Relaxed structures: BiSbSeTe2

In BiSbSeTe2, one Se atom in 6 (3-fold site) was replaced by Cl, As or I. All runs used one cell of 30 atoms, in which the atoms and the lattice relaxed.

BiSbSeTe2 (Cm), relaxed in r2SCAN+D3(BJ) (VASP):
{"group": "Cm", "cell": {"a": 7.366, "b": 4.25, "c": 20.437, "beta": 96.91}, "sites": [["Bi", "2a", 0.1994, 0, 0.5973], ["Bi", "2a", 0.305, 0.5, 0.4128], ["Sb", "2a", 0.1963, 0.5, 0.0906], ["Sb", "2a", 0.2973, 0, 0.8943], ["Se", "2a", 0.0018, 0.5, 0.5041], ["Se", "2a", 0.1077, 0.5, 0.8243], ["Te", "2a", 0.1087, 0, 0.3247], ["Te", "2a", 0.3916, 0, 0.1753], ["Te", "2a", 0.3954, 0.5, 0.6847], ["Te", "2a", 0.4969, 0.5, 0.9918]]}

Cl substituting for Se (3-fold site) in BiSbSeTe2 (Cm), 1 in 6, relaxed in r2SCAN+D3(BJ) (VASP):
30
Lattice="0.0664 7.4146 -0.0013 6.5208 3.7648 -0.0027 -2.1683 -1.2519 -19.9486" pbc="T T T"
Te -0.02 2.447 -19.773
Te 4.32 2.523 -19.744
Te 2.216 6.168 -19.744
Sb 1.982 3.603 -17.862
Sb 0.149 7.282 -17.919
Sb 4.318 7.591 -17.921
Se 2.137 1.237 -16.466
Se 0.011 4.92 -16.466
Cl 4.535 5.077 -16.503
Te 4.378 2.543 -13.655
Te 2.262 6.209 -13.655
Te 0.066 2.497 -13.641
Bi 2.221 3.741 -11.897
Bi 0.095 7.426 -11.915
Bi 4.415 7.472 -11.916
Se 0.05 4.955 -10.032
Se 4.377 4.986 -10.037
Se 2.253 8.669 -10.033
Bi 0.021 2.471 -8.223
Bi 4.345 2.509 -8.22
Bi 2.216 6.196 -8.22
Te -0.018 -0.007 -6.453
Te 2.17 3.712 -6.454
Te 4.377 7.441 -6.455
Te 4.305 4.944 -3.501
Te 0.049 4.958 -3.495
Te 2.256 8.667 -3.497
Sb 0.096 2.514 -1.93
Sb 4.382 2.541 -1.792
Sb 2.262 6.213 -1.792

Cl substituting for Se (3-fold site) in BiSbSeTe2 (Cm), 1 in 6, relaxed in PBE+D3(BJ) (VASP):
30
Lattice="0.0626 7.4101 -0.0052 6.5112 3.7592 -0.0103 -2.1473 -1.2398 -19.2971" pbc="T T T"
Te -0.005 2.455 -19.14
Te 4.341 2.534 -19.123
Te 2.237 6.179 -19.123
Sb 2.028 3.629 -17.268
Sb 0.171 7.308 -17.299
Sb 4.348 7.591 -17.304
Cl 4.467 5.037 -15.924
Se 2.172 1.257 -15.824
Se 0.046 4.94 -15.824
Te 0.068 2.497 -13.302
Te 4.377 2.541 -13.318
Te 2.261 6.207 -13.318
Bi 0.1 7.424 -11.564
Bi 4.413 7.471 -11.569
Bi 2.224 3.742 -11.544
Se 0.056 4.96 -9.686
Se 4.375 4.984 -9.696
Se 2.258 8.666 -9.691
Bi 0.033 2.477 -7.9
Bi 4.351 2.514 -7.902
Bi 2.224 6.198 -7.902
Te -0.003 0.003 -6.106
Te 2.179 3.716 -6.103
Te 4.384 7.442 -6.116
Te 4.312 4.947 -3.524
Te 0.038 4.956 -3.516
Te 2.245 8.653 -3.522
Sb 0.065 2.496 -1.928
Sb 4.364 2.523 -1.799
Sb 2.239 6.205 -1.799

As substituting for Se (3-fold site) in BiSbSeTe2 (Cm), 1 in 6, spin-polarized, relaxed in r2SCAN+D3(BJ) (VASP):
30
Lattice="0.0025 7.3329 0.0043 6.3542 3.6686 0.0087 -2.1371 -1.2338 -20.2434" pbc="T T T"
Te -0.037 2.423 -20.092
Te 4.221 2.457 -20.087
Te 2.121 6.093 -20.087
Sb -0.11 0.032 -18.023
Sb 2.18 3.702 -18.012
Sb 4.21 7.224 -18.014
Se 2.095 1.212 -16.645
Se -0.019 4.874 -16.645
As 4.212 4.876 -16.53
Te -0.01 2.438 -13.923
Te 4.231 2.447 -13.919
Te 2.118 6.106 -13.919
Bi -0.012 -0.006 -12.136
Bi 2.111 3.663 -12.134
Bi 4.227 7.327 -12.127
Se -0.009 4.883 -10.238
Se 4.224 4.883 -10.239
Se 2.111 8.549 -10.233
Bi -0.01 2.438 -8.37
Bi 2.108 6.106 -8.366
Bi 4.228 9.772 -8.362
Te -0.014 -0.008 -6.576
Te 2.101 3.657 -6.573
Te 4.224 7.326 -6.567
Te 0.01 4.908 -3.538
Te 4.233 4.888 -3.537
Te 2.141 8.553 -3.534
Sb 4.24 2.45 -1.838
Sb 2.125 6.113 -1.838
Sb 0.008 2.448 -1.725

As substituting for Se (3-fold site) in BiSbSeTe2 (Cm), 1 in 6, spin-polarized, relaxed in PBE+D3(BJ) (VASP):
30
Lattice="0.0043 7.3199 0.005 6.3456 3.6636 0.01 -2.1379 -1.2343 -19.6096" pbc="T T T"
Te -0.033 2.42 -19.452
Te 4.208 2.438 -19.448
Te 2.103 6.085 -19.448
Sb -0.105 0.021 -17.422
Sb 2.168 3.691 -17.409
Sb 4.199 7.221 -17.412
Se 2.084 1.207 -16.022
Se -0.025 4.86 -16.022
As 4.203 4.866 -15.888
Te -0.014 2.431 -13.615
Te 4.226 2.451 -13.61
Te 2.124 6.093 -13.61
Bi -0.014 -0.007 -11.799
Bi 2.106 3.655 -11.801
Bi 4.22 7.314 -11.789
Se 2.105 1.216 -9.908
Se -0.007 4.873 -9.908
Se 4.218 4.874 -9.911
Bi -0.008 2.434 -8.047
Bi 2.109 6.097 -8.049
Bi 4.227 9.756 -8.044
Te 2.099 3.651 -6.227
Te -0.012 7.308 -6.226
Te 4.215 7.314 -6.221
Te 0.01 4.887 -3.553
Te 4.238 4.886 -3.551
Te 2.129 8.543 -3.548
Sb 4.232 2.446 -1.826
Sb 2.122 6.101 -1.826
Sb 0.011 2.445 -1.745

I substituting for Se (3-fold site) in BiSbSeTe2 (Cm), 1 in 6, relaxed in r2SCAN+D3(BJ) (VASP):
30
Lattice="0.0638 7.4422 -0.0046 6.5408 3.7764 -0.0092 -2.1602 -1.2472 -20.2497" pbc="T T T"
Te -0.024 2.455 -20.188
Te 4.364 2.571 -20.172
Te 2.271 6.197 -20.172
Sb 1.986 3.615 -18.297
Sb 0.206 7.284 -18.341
Sb 4.338 7.681 -18.346
Se 2.184 1.268 -16.868
Se 0.052 4.96 -16.868
I 4.439 5.031 -16.561
Te 0.089 2.52 -13.698
Te 2.24 6.256 -13.706
Te 4.464 9.956 -13.71
Bi 0.028 0.02 -11.966
Bi 2.238 3.761 -11.967
Bi 4.435 7.493 -11.975
Se 0.059 4.972 -10.118
Se 4.398 5.007 -10.101
Se 2.261 8.71 -10.122
Bi 0.027 2.484 -8.303
Bi 4.368 2.524 -8.302
Bi 2.232 6.223 -8.302
Te 2.193 3.734 -6.553
Te 4.4 7.473 -6.552
Te -0.006 0.001 -6.543
Te 0.042 4.984 -3.588
Te 4.338 4.973 -3.592
Te 2.264 8.689 -3.592
Sb 0.087 2.519 -2.041
Sb 4.394 2.55 -1.891
Sb 2.268 6.233 -1.891

I substituting for Se (3-fold site) in BiSbSeTe2 (Cm), 1 in 6, relaxed in PBE+D3(BJ) (VASP):
30
Lattice="0.0557 7.4378 -0.0064 6.5249 3.7672 -0.0129 -2.1457 -1.2388 -19.5361" pbc="T T T"
Te -0.028 2.452 -19.478
Te 4.368 2.592 -19.474
Te 2.291 6.189 -19.474
Sb 4.366 7.683 -17.655
Sb 2.012 3.63 -17.617
Sb 0.23 7.313 -17.648
Se 2.194 1.273 -16.144
Se 0.062 4.967 -16.144
I 4.425 5.023 -15.92
Te 2.216 6.254 -13.354
Te 4.442 9.932 -13.36
Te 0.096 2.524 -13.344
Bi 0.019 0.023 -11.593
Bi 2.236 3.76 -11.594
Bi 4.417 7.475 -11.606
Se 0.055 4.97 -9.755
Se 2.25 8.703 -9.761
Se 4.385 5 -9.737
Bi 0.033 2.487 -7.961
Bi 4.363 2.519 -7.96
Bi 2.225 6.222 -7.96
Te -0.001 0.006 -6.171
Te 2.191 3.733 -6.181
Te 4.391 7.466 -6.183
Te 0.034 4.985 -3.592
Te 4.326 4.966 -3.597
Te 2.252 8.677 -3.598
Sb 0.056 2.501 -2.015
Sb 4.37 2.531 -1.878
Sb 2.239 6.222 -1.878
